Relaxed structures: K3CoN6O12

One point defect at a time was put into K3CoN6O12: N vacancy; O vacancy; K vacancy (site 1 of 2). The perfect cell has 44 atoms. Its lattice was held, and the atoms relaxed.

K3CoN6O12 (Fm-3), relaxed in r2SCAN+rVV10:
{"group": "Fm-3", "cell": {"a": 10.297}, "sites": [["Co", "4b", 0, 0, 0.5], ["K", "4a", 0, 0, 0], ["K", "8c", 0.25, 0.25, 0.25], ["N", "24e", 0, 0, 0.313], ["O", "48h", 0, 0.104, 0.253]]}

A neutral N vacancy in K3CoN6O12 (Fm-3), 44-atom cell, spin-polarized, relaxed in r2SCAN:
43
Lattice="0 5.2171 -5.2171 0 5.2171 5.2171 10.4341 0 0" pbc="T T T"
N 5.189 5.236 -3.289
O 4.128 5.236 -2.659
O 6.266 5.238 -2.677
K 7.786 2.629 -2.622
O 9.361 5.226 -2.565
O 1.066 5.256 -2.564
K 2.626 7.905 -2.501
N 10.43 5.236 -1.946
O 5.121 2.57 -1.08
O 0.046 2.677 -1.08
O 0 7.785 -1.08
O 5.199 7.901 -1.08
K 0.017 0.014 -0.01
Co 5.189 0.019 -0.01
N 7.129 0.035 -0.01
O 3.295 0.113 -0.01
O 7.743 1.11 -0.01
N 5.142 1.948 -0.01
N 0.023 3.296 -0.01
O 2.558 4.158 -0.01
O 7.885 4.153 -0.01
N 1.935 5.225 -0.01
K 5.217 5.234 -0.01
N 8.5 5.226 -0.01
Co 10.432 5.229 -0.01
O 2.553 6.296 -0.01
O 7.879 6.294 -0.01
N 10.431 7.165 -0.01
N 5.199 8.525 -0.01
O 2.646 9.422 -0.01
O 7.76 9.404 -0.01
O 5.121 2.57 1.06
O 0.046 2.677 1.06
O 0 7.785 1.059
O 5.199 7.901 1.059
N 10.43 5.236 1.925
O 9.361 5.226 2.544
O 1.066 5.256 2.543
K 2.626 7.905 2.48
K 7.786 2.629 2.602
O 4.128 5.236 2.639
O 6.266 5.238 2.656
N 5.189 5.236 3.268

A neutral N vacancy in K3CoN6O12 (Fm-3), 44-atom cell, spin-polarized, relaxed in PBEsol:
43
Lattice="0 5.2271 -5.2271 0 5.2271 5.2271 10.4543 0 0" pbc="T T T"
N 5.199 5.246 -3.309
O 4.135 5.247 -2.68
O 6.278 5.245 -2.695
K 7.804 2.634 -2.63
O 9.378 5.23 -2.553
O 1.068 5.27 -2.556
K 2.632 7.925 -2.494
N 10.451 5.244 -1.934
O 5.129 2.561 -1.082
O 0.05 2.694 -1.082
O 0.001 7.783 -1.082
O 5.206 7.931 -1.082
Co 5.2 0.02 -0.01
N 7.132 0.036 -0.01
O 3.32 0.123 -0.01
O 7.748 1.114 -0.01
N 5.153 1.938 -0.01
N 0.028 3.314 -0.01
O 2.55 4.164 -0.01
O 7.917 4.159 -0.01
Co 0 5.237 -0.01
N 1.926 5.233 -0.01
K 5.226 5.244 -0.01
N 8.533 5.233 -0.01
O 2.546 6.307 -0.01
O 7.911 6.304 -0.01
N 10.452 7.161 -0.01
N 5.207 8.557 -0.01
O 7.765 9.423 -0.01
O 2.648 9.466 -0.01
O 5.129 2.561 1.062
O 0.05 2.694 1.062
O 0.001 7.783 1.061
O 5.206 7.931 1.061
N 10.451 5.244 1.914
O 9.378 5.23 2.533
O 1.068 5.27 2.536
K 2.632 7.925 2.473
K 7.804 2.634 2.609
O 4.135 5.247 2.66
O 6.278 5.245 2.674
N 5.199 5.246 3.288
K 0.004 5.235 5.217

A neutral N vacancy in K3CoN6O12 (Fm-3), 44-atom cell, spin-polarized, relaxed in r2SCAN+rVV10:
43
Lattice="0 5.1487 -5.1487 0 5.1487 5.1487 10.2974 0 0" pbc="T T T"
N 5.119 5.17 -3.23
K 7.686 2.596 -2.587
O 1.067 5.19 -2.551
O 4.057 5.173 -2.601
O 6.198 5.167 -2.62
O 9.222 5.161 -2.556
K 2.588 7.787 -2.487
N 10.291 5.17 -1.936
O 0.041 2.62 -1.081
O 5.057 2.561 -1.081
O 10.295 7.708 -1.081
O 5.136 7.776 -1.08
K 0.035 0.018 -0.01
Co 5.119 0.021 -0.01
N 7.052 0.036 -0.01
O 3.226 0.106 -0.01
O 7.665 1.112 -0.01
N 5.075 1.94 -0.01
N 0.017 3.239 -0.01
O 2.544 4.082 -0.01
O 7.755 4.089 -0.01
N 1.923 5.151 -0.01
K 5.148 5.168 -0.01
N 8.37 5.162 -0.01
Co 10.292 5.161 -0.01
O 2.542 6.222 -0.01
O 7.751 6.232 -0.01
N 10.293 7.089 -0.01
N 5.133 8.398 -0.01
O 2.599 9.264 -0.01
O 7.682 9.268 -0.01
O 0.041 2.62 1.061
O 5.057 2.561 1.061
O 10.295 7.708 1.06
O 5.136 7.776 1.06
N 10.291 5.17 1.916
O 1.067 5.19 2.531
O 9.222 5.161 2.536
K 2.588 7.787 2.467
K 7.686 2.596 2.567
O 4.057 5.173 2.581
O 6.198 5.167 2.6
N 5.119 5.17 3.209

A neutral O vacancy in K3CoN6O12 (Fm-3), 44-atom cell, relaxed in r2SCAN:
43
Lattice="0 5.2171 -5.2171 0 5.2171 5.2171 10.4341 0 0" pbc="T T T"
N 5.217 5.246 -3.301
O 4.148 5.223 -2.674
O 6.286 5.223 -2.674
O 1.07 5.215 -2.551
O 9.364 5.215 -2.551
K 2.566 7.831 -2.547
K 7.869 7.831 -2.547
N 0 5.215 -1.932
O 0 2.667 -1.068
O 0 7.771 -1.071
O 5.217 7.784 -1.069
O 5.217 2.51 -0.965
K 0 0.018 0
N 3.281 0.056 -0.015
Co 5.217 0.066 -0.022
N 7.153 0.056 -0.015
O 2.651 1.123 0.005
O 7.783 1.123 0.005
N 0 3.285 0.001
O 2.554 4.144 0.001
O 7.88 4.144 0.001
Co 0 5.215 0.001
N 1.934 5.213 0.002
K 5.217 5.19 -0.003
N 8.5 5.213 0.002
O 2.553 6.284 0.003
O 7.881 6.284 0.003
N 0 7.152 0
N 5.217 8.428 -0.004
O 2.662 9.418 -0.02
O 7.772 9.418 -0.02
N 5.217 1.898 0.057
O 0 2.668 1.072
O 0 7.774 1.068
O 5.217 7.796 1.068
N 0 5.22 1.934
K 2.593 7.842 2.536
K 7.841 7.842 2.536
O 1.07 5.222 2.552
O 9.364 5.222 2.552
O 4.147 5.161 2.65
O 6.287 5.161 2.65
N 5.217 5.207 3.278

A neutral O vacancy in K3CoN6O12 (Fm-3), 44-atom cell, relaxed in PBEsol:
43
Lattice="0 5.2271 -5.2271 0 5.2271 5.2271 10.4543 0 0" pbc="T T T"
N 5.227 5.249 -3.325
O 4.156 5.228 -2.696
O 6.298 5.228 -2.696
O 1.072 5.224 -2.541
O 9.382 5.224 -2.541
K 2.562 7.855 -2.533
K 7.892 7.855 -2.533
N 0 5.224 -1.92
O 0 2.686 -1.068
O 0 7.773 -1.071
O 5.227 7.8 -1.072
O 5.227 2.516 -0.951
K 0 0.022 0.001
N 3.299 0.055 -0.02
Co 5.227 0.064 -0.028
N 7.155 0.055 -0.02
O 2.669 1.123 0.004
O 7.786 1.123 0.004
N 0 3.306 0.004
O 2.547 4.156 0.003
O 7.908 4.156 0.003
Co 0 5.227 0.002
N 1.924 5.225 0.003
K 5.227 5.213 -0.008
N 8.53 5.225 0.003
O 2.542 6.3 0.003
O 7.912 6.3 0.003
N 0 7.151 0.001
N 5.227 8.446 -0.005
O 2.679 9.434 -0.028
O 7.775 9.434 -0.028
N 5.227 1.88 0.06
O 0 2.688 1.077
O 0 7.775 1.071
O 5.227 7.812 1.068
N 0 5.231 1.924
O 1.072 5.232 2.545
O 9.382 5.232 2.545
K 2.592 7.861 2.533
K 7.862 7.861 2.533
O 4.155 5.166 2.664
O 6.299 5.166 2.664
N 5.227 5.213 3.294

A neutral O vacancy in K3CoN6O12 (Fm-3), 44-atom cell, relaxed in r2SCAN+rVV10:
43
Lattice="0 5.1487 -5.1487 0 5.1487 5.1487 10.2974 0 0" pbc="T T T"
N 5.149 5.181 -3.238
O 4.079 5.156 -2.612
O 6.219 5.156 -2.612
O 1.071 5.149 -2.543
O 9.227 5.149 -2.543
K 2.542 7.725 -2.531
K 7.756 7.725 -2.531
N 0 5.149 -1.925
O 0 2.611 -1.071
O 0 7.695 -1.073
O 5.149 7.666 -1.067
O 5.149 2.497 -0.981
K 0 0.016 -0.001
N 3.222 0.055 -0.01
Co 5.149 0.067 -0.016
N 7.075 0.055 -0.01
O 2.592 1.123 0.008
O 7.705 1.123 0.008
N 0 3.227 -0.001
O 2.541 4.074 -0.001
O 7.756 4.074 -0.001
Co 0 5.15 -0.001
N 1.925 5.146 0
K 5.149 5.103 0.004
N 8.372 5.146 0
O 2.545 6.216 0.003
O 7.752 6.216 0.003
N 0 7.076 -0.002
N 5.149 8.309 0
O 2.607 9.279 -0.016
O 7.691 9.279 -0.016
N 5.149 1.901 0.052
O 0 2.611 1.071
O 0 7.697 1.068
O 5.149 7.678 1.072
N 0 5.154 1.923
O 1.071 5.156 2.541
O 9.227 5.156 2.541
K 2.561 7.735 2.517
K 7.736 7.735 2.517
O 4.078 5.092 2.597
O 6.219 5.092 2.597
N 5.149 5.138 3.223

A neutral K vacancy (site 1 of 2) in K3CoN6O12 (Fm-3), 44-atom cell, spin-polarized, relaxed in r2SCAN:
{"group": "Cmmm", "cell": {"a": 10.434, "b": 10.434, "c": 10.434}, "sites": [["Co", "2b", 0, 0.5, 0], ["Co", "2d", 0, 0, 0.5], ["K", "2c", 0, 0.5, 0.5], ["K", "8m", 0.25, 0.25, 0.2475], ["N", "4g", 0.1885, 0.5, 0], ["N", "4h", 0.1848, 0, 0.5], ["N", "4i", 0, 0.3127, 0], ["N", "4j", 0, 0.1854, 0.5], ["N", "4k", 0, 0, 0.3116], ["N", "4l", 0, 0.5, 0.1848], ["O", "8n", 0, 0.1031, 0.2555], ["O", "8n", 0, 0.3975, 0.2443], ["O", "8o", 0.2442, 0, 0.3975], ["O", "8o", 0.2446, 0.5, 0.1031], ["O", "8p", 0.1031, 0.2561, 0], ["O", "8q", 0.1026, 0.2448, 0.5]]}

A neutral K vacancy (site 1 of 2) in K3CoN6O12 (Fm-3), 44-atom cell, spin-polarized, relaxed in PBEsol:
{"group": "Cmmm", "cell": {"a": 10.454, "b": 10.454, "c": 10.454}, "sites": [["Co", "2b", 0, 0.5, 0], ["Co", "2d", 0, 0, 0.5], ["K", "2c", 0, 0.5, 0.5], ["K", "8m", 0.25, 0.25, 0.2468], ["N", "4g", 0.1867, 0.5, 0], ["N", "4h", 0.1832, 0, 0.5], ["N", "4i", 0, 0.3145, 0], ["N", "4j", 0, 0.1841, 0.5], ["N", "4k", 0, 0, 0.3133], ["N", "4l", 0, 0.5, 0.1834], ["O", "8n", 0, 0.1032, 0.2573], ["O", "8n", 0, 0.3975, 0.2429], ["O", "8o", 0.2427, 0, 0.3975], ["O", "8o", 0.2428, 0.5, 0.1032], ["O", "8p", 0.1031, 0.2579, 0], ["O", "8q", 0.1026, 0.2435, 0.5]]}

A neutral K vacancy (site 1 of 2) in K3CoN6O12 (Fm-3), 44-atom cell, spin-polarized, relaxed in r2SCAN+rVV10:
{"group": "Cmmm", "cell": {"a": 10.297, "b": 10.297, "c": 10.297}, "sites": [["Co", "2b", 0, 0.5, 0], ["Co", "2d", 0, 0, 0.5], ["K", "2c", 0, 0.5, 0.5], ["K", "8m", 0.25, 0.25, 0.2483], ["N", "4g", 0.1907, 0.5, 0], ["N", "4h", 0.1864, 0, 0.5], ["N", "4i", 0, 0.3104, 0], ["N", "4j", 0, 0.1869, 0.5], ["N", "4k", 0, 0, 0.3093], ["N", "4l", 0, 0.5, 0.1864], ["O", "8n", 0, 0.1045, 0.2525], ["O", "8n", 0, 0.396, 0.2466], ["O", "8o", 0.2465, 0, 0.396], ["O", "8o", 0.2475, 0.5, 0.1045], ["O", "8p", 0.1045, 0.2531, 0], ["O", "8q", 0.104, 0.247, 0.5]]}
